Relaxed structures: Ga2PAs

Films of Ga2PAs with (11-20) faces were cut to different thicknesses. Each has the bulk's composition, and bare surfaces. The in-plane lattice was held at the bulk's, and all atoms relaxed.

The (11-20) surface of Ga2PAs (P3m1), 4.0 Å film, relaxed in PBE (Quantum ESPRESSO):
8
Lattice="6.5352 0 0 0 6.8665 0 0 0 14.9822" pbc="T T F"
As 0.937 3.513 6.199
P 4.217 5.641 6.403
Ga 3.17 3.702 7.161
Ga 6.395 5.454 7.209
Ga 3.17 0.268 7.821
Ga 6.395 2.021 7.773
P 4.217 2.208 8.579
As 0.937 0.08 8.783

The (11-20) surface of Ga2PAs (P3m1), 5.9 Å film, relaxed in PBE (Quantum ESPRESSO):
12
Lattice="6.5352 0 0 0 6.8665 0 0 0 16.9644" pbc="T T F"
As 0.848 3.262 6.223
P 4.127 5.835 6.366
Ga 6.362 5.382 6.844
Ga 3.14 3.781 6.89
As 0.927 0.03 8.482
P 4.18 2.296 8.482
Ga 0.084 2.416 8.482
Ga 3.472 6.804 8.482
Ga 3.14 3.781 10.074
Ga 6.362 5.382 10.12
P 4.127 5.835 10.599
As 0.848 3.262 10.741

The (11-20) surface of Ga2PAs (P3m1), 7.9 Å film, relaxed in PBE (Quantum ESPRESSO):
16
Lattice="6.5352 0 0 0 6.8665 0 0 0 18.9466" pbc="T T F"
As 0.843 3.308 6.178
P 4.117 5.792 6.412
Ga 6.339 5.362 6.944
Ga 3.096 3.774 6.987
Ga 0.034 2.357 8.338
Ga 3.414 6.848 8.428
As 0.897 0.025 8.514
P 4.159 2.288 8.489
As 0.897 3.458 10.433
Ga 3.414 3.415 10.519
P 4.159 5.721 10.457
Ga 0.034 5.79 10.609
Ga 3.096 0.341 11.96
Ga 6.339 1.929 12.003
P 4.117 2.359 12.534
As 0.843 6.741 12.768
